Mg3Cd2HgTe6 (Pm)

Mg3Cd2HgTe6 was derived from Be3Cd2HgTe6 (Pm; itself made from CdTe by substitution) by replacing Be by Mg.

How was it computed?
Structure relaxed by r2SCAN in the program VASP. Also run on that structure: the hybrid PBE0 (VASP). Relaxed separately: PBEsol (GPAW).

Computing times, on virtual CPUs of a shared Intel Xeon server
Method | k-points | One run
r2SCAN (VASP) | 3×6×2 | not given
r2SCAN (GPAW) | 3×6×2 | 8.4 min on 8 CPUs
PBEsol (GPAW) | 3×6×2 | 4.1 min on 2 CPUs
GLLB-SC (GPAW) | 3×6×2 | 2.4 min on 4 CPUs
PBE0 (VASP) | 2×3×1 | not given
One run is the wall time to compute the 12-atom cell from scratch, at fixed geometry with those k-points, plus any analysis of its bands, orbitals and charges, which differs between methods.

Spin-orbit coupling is left out of the properties listed below, though the crystal holds Hg and Te.

What does the calculation predict?
Band gap (eV): r2SCAN gives 1.48, PBE0 gives 2.52, PBEsol gives 1.09
Formation energy (eV/atom): r2SCAN gives −0.743, PBEsol gives −0.558
Volume per atom (Å³): r2SCAN gives 34.51, PBEsol gives 33.68
Harmonic-mean electron mass (m_e): r2SCAN gives 0.147, PBEsol gives 0.107

In r2SCAN the gap is direct; the valence edge is mainly Te p; the conduction edge is mainly Hg s and Te s.

What is known of its stability?
At 0 K, the machine-learned potential MACE-MPA-0 finds no imaginary vibration in a supercell of 48 atoms.

Where are the atoms?
data_Mg3Cd2HgTe6
_symmetry_space_group_name_H-M 'Pm'
_symmetry_Int_Tables_number 6
_cell_length_a 7.952
_cell_length_b 4.619
_cell_length_c 11.274
_cell_angle_alpha 90
_cell_angle_beta 90.43
_cell_angle_gamma 90
loop_
_atom_site_label
_atom_site_fract_x
_atom_site_fract_y
_atom_site_fract_z
Mg1 0.9991 0 0.0009
Mg2 0.6667 0 0.3328
Mg3 0.3342 0 0.666
Cd1 0.8334 0.5 0.6666
Cd2 0.1665 0.5 0.3336
Te1 0.5039 0.5 0.2528
Te2 0.996 0 0.2484
Te3 0.1712 0.5 0.5857
Te4 0.3278 0 0.914
Te5 0.6631 0 0.5809
Te6 0.8385 0.5 0.9184
Hg1 0.4997 0.5 0.9998